Computed properties of Ni4AlSi7 (P-43m)

This crystal was derived from NiSi2 (Fm-3m) by replacing 12.5% of the Si by Al in an ordered pattern.

Structure relaxed by r2SCAN in the program VASP. Relaxed separately: PBEsol (VASP).

Computing times, on virtual CPUs of a shared Intel Xeon server
Method | k-points | One run
r2SCAN (VASP) | 6×6×6 | 4 min on 1 CPU
PBEsol (VASP) | 6×6×6 | 50 s on 1 CPU
revTPSS (VASP) | 6×6×6 | 4.9 min on 1 CPU
One run is the wall time to compute the 12-atom cell from scratch, at fixed geometry with those k-points, plus any analysis of its bands, orbitals and charges, which differs between methods.

r2SCAN: This metal's shear constants change too much with the k-mesh or smearing to give. The properties listed below are for a state with no moment on Ni. The thermal expansion is from quasi-harmonic theory to first order, for the perfect crystal. Against 74 measured crystals, r2SCAN's mean coefficient was typically 10% off, and one time in ten 30% or more. PBEsol's was no worse, at 9% and 21%. The phonons were computed in supercells, with k-meshes of their own and a smearing of 0.3 eV. The learned potential's expansion is only a rough guide: typically 10% off PBEsol's, and at times a third or more. A metal's electrons add a small part, which the learned potential leaves out. The heat capacity is that of harmonic phonons and any free electrons at the static lattice, with the work of expansion. Against 65 measured crystals, the heat capacity in r2SCAN or PBEsol was typically 1.5% off, and one time in ten 5% or more.

data_Ni4AlSi7
_symmetry_space_group_name_H-M 'P-43m'
_symmetry_Int_Tables_number 215
_cell_length_a 5.392
_cell_length_b 5.392
_cell_length_c 5.392
_cell_angle_alpha 90
_cell_angle_beta 90
_cell_angle_gamma 90
loop_
_atom_site_label
_atom_site_fract_x
_atom_site_fract_y
_atom_site_fract_z
Al1 0 0 0
Si1 0 0.5 0.5
Si2 0.5 0.5 0.5
Si3 0 0 0.5
Ni1 0.2542 0.2542 0.7458

Formation energy (eV/atom): r2SCAN gives −0.425, PBEsol gives −0.504
Volume per atom (Å³): r2SCAN gives 13.07, PBEsol gives 13.10
Mean linear thermal expansion coefficient at 300 K (10⁻⁶/K): r2SCAN gives 9.39, PBEsol gives 9.43
Heat capacity at constant pressure at 300 K (J/(K·mol of atoms)): r2SCAN gives 21.5, PBEsol gives 21.7

It has no band gap in r2SCAN, and the states at the Fermi level are mainly Ni d and Si s.

At 0 K, r2SCAN finds no imaginary vibration at the zone centre.